Ba2SrAs2O8 (R-3m)

Ba2SrAs2O8 was derived from Ba3V2O8 (R-3m) by replacing 33.3% of the Ba by Sr in an ordered pattern, then replacing V by As.

Method
r2SCAN: meta-GGA DFT (our DFT code), gave the structure
HSE06: hybrid DFT (our DFT code), at the r2SCAN geometry
PBEsol: plane-wave DFT (our DFT code), relaxed for itself
PET-MAD-S 1.6+D3(BJ): machine-learned potential, relaxed for itself

Computing times, on virtual CPUs of a shared AMD EPYC server
Method | k-points | One run
r2SCAN (our DFT code) | 5×5×5 | 44 s on 1 CPU
PBEsol (our DFT code) | 5×5×5 | 24 s on 1 CPU
r2SCAN+D3(BJ) (our DFT code) | 5×5×5 | 32 s on 2 CPUs
HSE06 (our DFT code) | 3×3×3 | 37 s on 1 CPU
DD-RSH-CAM (VASP) | 3×3×3 | not given
HSE06+BSE (VASP) | 4×4×4 | not given
PET-MAD-S 1.6+D3(BJ) | n/a | under 1 s on 1 CPU
One run is the wall time to compute the 13-atom cell from scratch, at fixed geometry with those k-points, plus any analysis of its bands, orbitals and charges, which differs between methods. One run of DD-RSH-CAM (VASP) leaves out the run for its permittivity. The time of a method with +BSE in its name includes its semilocal bands and screening, but not the run whose gap it borrows.

Structure
The crystal is trigonal, R-3m (No. 166, hexagonal axes), with a = 5.726 Å, c = 21.011 Å. Its sites are O 6c (0, 0, 0.3239), 18h (0.1718, 0.3435, 0.0971); As 6c (0, 0, 0.4036); Sr 3a (0, 0, 0); Ba 6c (0, 0, 0.2045). Sr has 6 O at 2.66 Å; As has 4 O at 1.67 to 1.70 Å.

Properties
Property | Method and value
Band gap (eV) | r2SCAN gives 5.15, HSE06 gives 6.26, PBEsol gives 4.29
Formation energy (eV/atom) | r2SCAN gives −2.516, PBEsol gives −2.358
Volume per atom (Å³) | r2SCAN gives 15.30, PBEsol gives 15.02, PET-MAD-S 1.6+D3(BJ) gives 15.09
Bulk modulus (GPa) | PBEsol gives 81, PET-MAD-S 1.6+D3(BJ) gives 85
Harmonic-mean electron mass (m_e) | r2SCAN gives 0.427, PBEsol gives 0.410
Harmonic-mean hole mass (m_e) | r2SCAN gives 2.69, PBEsol gives 2.48
Mean electronic permittivity | r2SCAN gives 3.25, PBEsol gives 3.56

In r2SCAN the gap is indirect; the valence edge is mainly O p. The hybrid DD-RSH-CAM in the program VASP disagrees on the band gap, giving 8.35 eV. Excitons were added by the Bethe-Salpeter equation (HSE06+BSE, in VASP), on PBEsol bands moved rigidly to the gap of HSE06. In tests, such excitons' binding energies lay up to 35% above those of published calculations. The ions are held still. In a polar crystal their screening weakens the real binding, at times severalfold if it is well under 1 eV. The equation's k-mesh and limited bands can put its refractive index 5% off, or 10% near the absorption edge. HSE06's gap is often 1 to 3 eV too narrow in a wide-gap crystal, and about 1 eV in a thin film, which puts the excitons too low by as much, and an index up to 15% too high. In HSE06+BSE, the lowest direct exciton's binding energy is 1.01 eV and the mean refractive index at 589 nm is 1.90. The binding energy counts from the smallest direct gap, and that exciton is dark or weak.

Stability
At 0 K, r2SCAN finds it unstable, with imaginary vibration at the zone centre (down to 38i cm⁻¹).